Crystal record: BeZn4Se3Te2 (Imm2)

The starting structure is that of ZnSe (F-43m), with 2/5 of the Se replaced by Te and 1/5 of the Zn replaced by Be in one ordered arrangement.

The geometry is from HSE06 (our DFT code, 420 eV cutoff) under symmetry constraints. Single-point runs followed with r2SCAN+SOC (our DFT code). Values from r2SCAN (our DFT code) and the machine-learned potential PET-OMAD-S+D3(BJ) follow a separate relaxation.

Computing times, on virtual CPUs of a shared AMD EPYC server
Method | k-points | One run
HSE06 (our DFT code) | 6×6×6 | 83 s on 8 CPUs
HSE06 (VASP) | 4×4×4 | not given
r2SCAN (our DFT code) | 6×6×6 | 1.7 min on 1 CPU
MS-PBEl (VASP) | 6×6×6 | not given
r2SCAN+SOC (our DFT code) | 6×6×6 | 3.4 min on 2 CPUs
PET-OMAD-S+D3(BJ) | n/a | under 1 s on 1 CPU
One run is the wall time to compute the 10-atom cell from scratch, at fixed geometry with those k-points, plus any analysis of its bands, orbitals and charges, which differs between methods. Semilocal runs correct the energies, forces and stresses of HSE06 (VASP) for a coarse k-mesh, and a single run's time leaves them out.

Orthorhombic, Imm2 (No. 44), with a = 4.075 Å, b = 4.088 Å, c = 28.925 Å
Be 2a (0, 0, 0.3910)
Zn 2a (0, 0, 0.9948), 2a (0, 0, 0.6076), 2a (0, 0, 0.2050), 2a (0, 0, 0.8021)
Se 2b (1/2, 0, 0.1562), 2b (0, 1/2, 0.2534), 2b (1/2, 0, 0.3510)
Te 2b (0, 1/2, 0.0510), 2b (0, 1/2, 0.4380)

Be has 2 Se at 2.34 and 2 Te at 2.45 Å.

Property | HSE06 | r2SCAN | r2SCAN+SOC | PET-OMAD-S+D3(BJ)
Band gap (eV) | 2.13 | 1.75 | 1.53 | n/a
Formation energy (eV/atom) | −0.727 | −0.698 | n/a | −0.473
Volume per atom (Å³) | 24.09 | 23.81 | n/a | 22.59
Bulk modulus (GPa) | n/a | n/a | n/a | 65
Harmonic-mean electron mass (m_e) | n/a | 0.147 | 0.143 | n/a
Harmonic-mean hole mass (m_e) | n/a | 0.31 | 0.28 | n/a

In HSE06 the gap is direct; the valence edge is mainly Te p; the conduction edge is mainly Zn s and Se s. LDA in the program VASP disagrees on the band gap, giving 0.99 eV.

At 0 K, PBEsol in our DFT code finds no imaginary vibration at the zone centre.